Orthorhombic V10PtRh from first principles

V10PtRh was derived from V5Rh (Cmmm) by making a 2 + 2 superlattice of Rh and Pt (010) planes.

We optimised the atoms and lattice with plane-wave r2SCAN in our DFT code, keeping the symmetry. For comparison we relaxed it with the hybrid HSE06 (our DFT code) and the machine-learned potential PET-OMat-S.

Computing times, on virtual CPUs of a shared AMD EPYC server
Method | k-points | One run
r2SCAN (our DFT code) | 8×8×2 | 3.2 min on 2 CPUs
r2SCAN (VASP) | 8×8×2 | not given
HSE06 (our DFT code) | 8×8×2 | 1.8 min on 16 CPUs
PET-OMat-S | n/a | under 1 s on 1 CPU
One run is the wall time to compute the 24-atom cell from scratch, at fixed geometry with those k-points, plus any analysis of its bands, orbitals and charges, which differs between methods.

HSE06 tends to make a metal's bands too wide and its moments too large, so a GGA is often nearer to measurement. The density of states is a broadened average over interpolated bands, and can be 20% or more from the value at the Fermi level itself. The k-mesh alone can make changes of about 3% in the density of states, so its trend here is hardly resolved.

The crystal is orthorhombic (Pmma). Its primitive cell in POSCAR format:
V10PtRh
1.0
4.2016 0 0
0 4.2149 0
0 0 18.0094
V Pt Rh
20 2 2
Direct
0 0 0.9996
0 0 0.5004
0 0.5 0.2504
0 0.5 0.7496
0 0 0.1637
0 0 0.6642
0 0.5 0.4157
0 0.5 0.9122
0 0.5 0.0863
0 0.5 0.5858
0 0 0.3378
0 0 0.8343
0.5 0 0.0848
0.5 0 0.5833
0.5 0.5 0.3355
0.5 0.5 0.8326
0.5 0.5 0.1652
0.5 0.5 0.6667
0.5 0 0.4174
0.5 0 0.9145
0.5 0.5 0.9992
0.5 0 0.2508
0.5 0.5 0.5008
0.5 0 0.7492

Property | r2SCAN | HSE06 | PET-OMat-S
Formation energy (eV/atom) | −0.295 | −0.349 | −0.255
Volume per atom (Å³) | 13.29 | 13.07 | 13.54
Bulk modulus (GPa) | n/a | n/a | 199
Density of states within 0.4 eV of E_F (states/eV per atom) | 0.81 | 0.53 | n/a

It has no band gap in r2SCAN, and the states at the Fermi level are mainly V d. It has none in HSE06 either.

At 0 K, PET-OMat-S finds no imaginary vibration at the zone centre.